Relaxed structures: ZnTiF6

Hydrostatic pressure was applied to ZnTiF6. The atoms and the lattice relaxed at each pressure.

ZnTiF6 (Fm-3m), relaxed in HSE06 (VASP):
{"group": "Fm-3m", "cell": {"a": 7.796}, "sites": [["F", "24e", 0, 0, 0.2607], ["Ti", "4b", 0, 0, 0.5], ["Zn", "4a", 0, 0, 0]]}

ZnTiF6 (Fm-3m), relaxed in vdW-DF2 (VASP):
{"group": "Fm-3m", "cell": {"a": 7.937}, "sites": [["F", "24e", 0, 0, 0.2597], ["Ti", "4b", 0, 0, 0.5], ["Zn", "4a", 0, 0, 0]]}

ZnTiF6 (Fm-3m), relaxed in AM05 (SIESTA):
{"group": "Fm-3m", "cell": {"a": 7.789}, "sites": [["F", "24e", 0, 0, 0.2599], ["Ti", "4b", 0, 0, 0.5], ["Zn", "4a", 0, 0, 0]]}

ZnTiF6 (Fm-3m), at 4 GPa, relaxed in HSE06 (VASP):
{"group": "Fm-3m", "cell": {"a": 7.694}, "sites": [["F", "24e", 0, 0, 0.2593], ["Ti", "4b", 0, 0, 0.5], ["Zn", "4a", 0, 0, 0]]}

ZnTiF6 (Fm-3m), at 4 GPa, relaxed in PBEsol (GPAW):
{"group": "Fm-3m", "cell": {"a": 7.666}, "sites": [["F", "24e", 0, 0, 0.2578], ["Ti", "4b", 0, 0, 0.5], ["Zn", "4a", 0, 0, 0]]}

ZnTiF6 (Fm-3m), at 4 GPa, relaxed in r2SCAN (VASP):
{"group": "Fm-3m", "cell": {"a": 7.671}, "sites": [["F", "24e", 0, 0, 0.2577], ["Ti", "4b", 0, 0, 0.5], ["Zn", "4a", 0, 0, 0]]}

ZnTiF6 (Fm-3m), at 4 GPa, relaxed in vdW-DF2 (VASP):
{"group": "Fm-3m", "cell": {"a": 7.823}, "sites": [["F", "24e", 0, 0, 0.2584], ["Ti", "4b", 0, 0, 0.5], ["Zn", "4a", 0, 0, 0]]}

ZnTiF6 (Fm-3m), at 4 GPa, relaxed in AM05 (SIESTA):
{"group": "Fm-3m", "cell": {"a": 7.685}, "sites": [["F", "24e", 0, 0, 0.2585], ["Ti", "4b", 0, 0, 0.5], ["Zn", "4a", 0, 0, 0]]}

ZnTiF6 (Fm-3m), at 8 GPa, relaxed in HSE06 (VASP):
{"group": "Fm-3m", "cell": {"a": 7.609}, "sites": [["F", "24e", 0, 0, 0.2583], ["Ti", "4b", 0, 0, 0.5], ["Zn", "4a", 0, 0, 0]]}

ZnTiF6 (Fm-3m), at 8 GPa, relaxed in PBEsol (GPAW):
{"group": "Fm-3m", "cell": {"a": 7.584}, "sites": [["F", "24e", 0, 0, 0.2569], ["Ti", "4b", 0, 0, 0.5], ["Zn", "4a", 0, 0, 0]]}

ZnTiF6 (Fm-3m), at 8 GPa, relaxed in r2SCAN (VASP):
{"group": "Fm-3m", "cell": {"a": 7.591}, "sites": [["F", "24e", 0, 0, 0.2568], ["Ti", "4b", 0, 0, 0.5], ["Zn", "4a", 0, 0, 0]]}

ZnTiF6 (Fm-3m), at 8 GPa, relaxed in vdW-DF2 (VASP):
{"group": "Fm-3m", "cell": {"a": 7.729}, "sites": [["F", "24e", 0, 0, 0.2574], ["Ti", "4b", 0, 0, 0.5], ["Zn", "4a", 0, 0, 0]]}

ZnTiF6 (Fm-3m), at 8 GPa, relaxed in AM05 (SIESTA):
{"group": "Fm-3m", "cell": {"a": 7.604}, "sites": [["F", "24e", 0, 0, 0.2576], ["Ti", "4b", 0, 0, 0.5], ["Zn", "4a", 0, 0, 0]]}

ZnTiF6 (Fm-3m), at 12 GPa, relaxed in HSE06 (VASP):
{"group": "Fm-3m", "cell": {"a": 7.537}, "sites": [["F", "24e", 0, 0, 0.2575], ["Ti", "4b", 0, 0, 0.5], ["Zn", "4a", 0, 0, 0]]}

ZnTiF6 (Fm-3m), at 12 GPa, relaxed in PBEsol (GPAW):
{"group": "Fm-3m", "cell": {"a": 7.513}, "sites": [["F", "24e", 0, 0, 0.2561], ["Ti", "4b", 0, 0, 0.5], ["Zn", "4a", 0, 0, 0]]}

ZnTiF6 (Fm-3m), at 12 GPa, relaxed in r2SCAN (VASP):
{"group": "Fm-3m", "cell": {"a": 7.521}, "sites": [["F", "24e", 0, 0, 0.2561], ["Ti", "4b", 0, 0, 0.5], ["Zn", "4a", 0, 0, 0]]}

ZnTiF6 (Fm-3m), at 12 GPa, relaxed in vdW-DF2 (VASP):
{"group": "Fm-3m", "cell": {"a": 7.65}, "sites": [["F", "24e", 0, 0, 0.2566], ["Ti", "4b", 0, 0, 0.5], ["Zn", "4a", 0, 0, 0]]}

ZnTiF6 (Fm-3m), at 12 GPa, relaxed in AM05 (SIESTA):
{"group": "Fm-3m", "cell": {"a": 7.527}, "sites": [["F", "24e", 0, 0, 0.2567], ["Ti", "4b", 0, 0, 0.5], ["Zn", "4a", 0, 0, 0]]}

ZnTiF6 (Fm-3m), at 16 GPa, relaxed in HSE06 (VASP):
{"group": "Fm-3m", "cell": {"a": 7.474}, "sites": [["F", "24e", 0, 0, 0.2569], ["Ti", "4b", 0, 0, 0.5], ["Zn", "4a", 0, 0, 0]]}

ZnTiF6 (Fm-3m), at 16 GPa, relaxed in PBEsol (GPAW):
{"group": "Fm-3m", "cell": {"a": 7.45}, "sites": [["F", "24e", 0, 0, 0.2555], ["Ti", "4b", 0, 0, 0.5], ["Zn", "4a", 0, 0, 0]]}

ZnTiF6 (Fm-3m), at 16 GPa, relaxed in r2SCAN (VASP):
{"group": "Fm-3m", "cell": {"a": 7.46}, "sites": [["F", "24e", 0, 0, 0.2555], ["Ti", "4b", 0, 0, 0.5], ["Zn", "4a", 0, 0, 0]]}

ZnTiF6 (Fm-3m), at 16 GPa, relaxed in vdW-DF2 (VASP):
{"group": "Fm-3m", "cell": {"a": 7.582}, "sites": [["F", "24e", 0, 0, 0.256], ["Ti", "4b", 0, 0, 0.5], ["Zn", "4a", 0, 0, 0]]}

ZnTiF6 (Fm-3m), at 16 GPa, relaxed in AM05 (SIESTA):
{"group": "Fm-3m", "cell": {"a": 7.467}, "sites": [["F", "24e", 0, 0, 0.2561], ["Ti", "4b", 0, 0, 0.5], ["Zn", "4a", 0, 0, 0]]}
